Relaxed structures: C4O6

Hydrostatic pressure was applied to C4O6. The atoms and the lattice relaxed at each pressure.

C4O6 (P21/c), relaxed in r2SCAN+D4:
{"group": "P2_1/c", "cell": {"a": 4.734, "b": 5.782, "c": 9.117, "beta": 117.71}, "sites": [["C", "4e", 0.0807, 0.5042, 0.9589], ["C", "4e", 0.2225, 0.1961, 0.1082], ["O", "4e", 0.0055, 0.6949, 0.8611], ["O", "4e", 0.2794, 0.1804, 0.4941], ["O", "4e", 0.3468, 0.0178, 0.169]]}

C4O6 (P21/c), at 2 GPa, relaxed in r2SCAN+D3(BJ):
{"group": "P2_1/c", "cell": {"a": 4.563, "b": 5.583, "c": 8.777, "beta": 115.76}, "sites": [["C", "4e", 0.0844, 0.5053, 0.9568], ["C", "4e", 0.2281, 0.1863, 0.1088], ["O", "4e", 0.0092, 0.7033, 0.8575], ["O", "4e", 0.2886, 0.185, 0.4908], ["O", "4e", 0.3554, 0.0022, 0.17]]}

C4O6 (P21/c), at 2 GPa, relaxed in rVV10:
{"group": "P2_1/c", "cell": {"a": 4.569, "b": 5.616, "c": 8.796, "beta": 115.39}, "sites": [["C", "4e", 0.0846, 0.5053, 0.9562], ["C", "4e", 0.2295, 0.1844, 0.1087], ["O", "4e", 0.01, 0.7042, 0.8564], ["O", "4e", 0.2901, 0.1857, 0.489], ["O", "4e", 0.3576, 0.5002, 0.6697]]}

C4O6 (P21/c), at 2 GPa, relaxed in r2SCAN+D4:
{"group": "P2_1/c", "cell": {"a": 4.56, "b": 5.576, "c": 8.774, "beta": 115.83}, "sites": [["C", "4e", 0.0843, 0.5052, 0.9568], ["C", "4e", 0.2279, 0.1864, 0.1088], ["O", "4e", 0.0091, 0.7033, 0.8575], ["O", "4e", 0.2886, 0.1852, 0.4908], ["O", "4e", 0.3554, 0.002, 0.1701]]}

C4O6 (P21/c), at 2 GPa, relaxed in HSE06+D3(BJ):
{"group": "P2_1/c", "cell": {"a": 4.616, "b": 5.677, "c": 8.908, "beta": 116.61}, "sites": [["C", "4e", 0.0819, 0.5044, 0.9574], ["C", "4e", 0.2258, 0.1927, 0.1081], ["O", "4e", 0.005, 0.6979, 0.8589], ["O", "4e", 0.2829, 0.1826, 0.4919], ["O", "4e", 0.3517, 0.0121, 0.1686]]}

C4O6 (P21/c), at 4 GPa, relaxed in r2SCAN+D3(BJ):
{"group": "P2_1/c", "cell": {"a": 4.474, "b": 5.458, "c": 8.598, "beta": 114.91}, "sites": [["C", "4e", 0.0864, 0.5058, 0.9558], ["C", "4e", 0.2312, 0.1802, 0.1095], ["O", "4e", 0.0114, 0.7085, 0.8556], ["O", "4e", 0.2935, 0.1884, 0.4892], ["O", "4e", 0.361, 0.5075, 0.6715]]}

C4O6 (P21/c), at 4 GPa, relaxed in rVV10:
{"group": "P2_1/c", "cell": {"a": 4.489, "b": 5.48, "c": 8.637, "beta": 114.53}, "sites": [["C", "4e", 0.0865, 0.5058, 0.9552], ["C", "4e", 0.2325, 0.1781, 0.1095], ["O", "4e", 0.0123, 0.7095, 0.8546], ["O", "4e", 0.2946, 0.1894, 0.4877], ["O", "4e", 0.3629, 0.5104, 0.6714]]}

C4O6 (P21/c), at 4 GPa, relaxed in r2SCAN+D4:
{"group": "P2_1/c", "cell": {"a": 4.472, "b": 5.453, "c": 8.598, "beta": 115.0}, "sites": [["C", "4e", 0.0863, 0.5057, 0.9558], ["C", "4e", 0.2309, 0.1804, 0.1095], ["O", "4e", 0.0114, 0.7085, 0.8556], ["O", "4e", 0.2934, 0.1885, 0.4892], ["O", "4e", 0.3607, 0.5077, 0.6715]]}

C4O6 (P21/c), at 4 GPa, relaxed in HSE06+D3(BJ):
{"group": "P2_1/c", "cell": {"a": 4.503, "b": 5.523, "c": 8.69, "beta": 115.51}, "sites": [["C", "4e", 0.0845, 0.505, 0.9561], ["C", "4e", 0.2295, 0.1853, 0.1088], ["O", "4e", 0.0076, 0.7041, 0.8566], ["O", "4e", 0.2892, 0.1865, 0.4901], ["O", "4e", 0.3576, 0.5, 0.6699]]}

C4O6 (P21/c), at 8 GPa, relaxed in r2SCAN+D3(BJ):
{"group": "P2_1/c", "cell": {"a": 4.367, "b": 5.292, "c": 8.384, "beta": 114.1}, "sites": [["C", "4e", 0.0891, 0.5064, 0.9546], ["C", "4e", 0.2349, 0.1719, 0.1107], ["O", "4e", 0.0149, 0.7157, 0.8536], ["O", "4e", 0.2991, 0.1935, 0.4876], ["O", "4e", 0.3681, 0.5205, 0.6744]]}

C4O6 (P21/c), at 8 GPa, relaxed in rVV10:
{"group": "P2_1/c", "cell": {"a": 4.393, "b": 5.304, "c": 8.44, "beta": 113.74}, "sites": [["C", "4e", 0.0891, 0.5063, 0.9543], ["C", "4e", 0.2359, 0.1694, 0.1109], ["O", "4e", 0.0159, 0.7168, 0.8528], ["O", "4e", 0.3, 0.1948, 0.4865], ["O", "4e", 0.3698, 0.5239, 0.6747]]}

C4O6 (P21/c), at 8 GPa, relaxed in r2SCAN+D4:
{"group": "P2_1/c", "cell": {"a": 4.366, "b": 5.287, "c": 8.384, "beta": 114.18}, "sites": [["C", "4e", 0.089, 0.5063, 0.9547], ["C", "4e", 0.2346, 0.172, 0.1107], ["O", "4e", 0.015, 0.7157, 0.8536], ["O", "4e", 0.299, 0.1936, 0.4876], ["O", "4e", 0.3679, 0.5207, 0.6744]]}

C4O6 (P21/c), at 8 GPa, relaxed in HSE06+D3(BJ):
{"group": "P2_1/c", "cell": {"a": 4.378, "b": 5.331, "c": 8.443, "beta": 114.51}, "sites": [["C", "4e", 0.0876, 0.5057, 0.9548], ["C", "4e", 0.2339, 0.1759, 0.1102], ["O", "4e", 0.0113, 0.712, 0.8541], ["O", "4e", 0.2963, 0.1921, 0.4884], ["O", "4e", 0.3653, 0.5153, 0.6727]]}
